Relaxed structures: Si3N4

The crystal structure of Si3N4 was changed from P63/m to I-43d or P63. The composition was held, and the atoms and the lattice relaxed within each structure's symmetry.

Si3N4 (P63/m), started as P63/m, relaxed in PBEsol (VASP):
{"group": "P6_3/m", "cell": {"a": 7.627, "c": 2.911}, "sites": [["N", "2d", "1/3", "2/3", 0.75], ["N", "6h", 0.0296, 0.33, 0.25], ["Si", "6h", 0.1739, 0.4064, 0.75]]}

Si3N4 (I-43d), relaxed in PBEsol (VASP):
{"group": "I-43d", "cell": {"a": 6.457}, "sites": [["N", "16c", 0.0309, 0.4691, 0.5309], ["Si", "12a", 0, 0.25, 0.375]]}
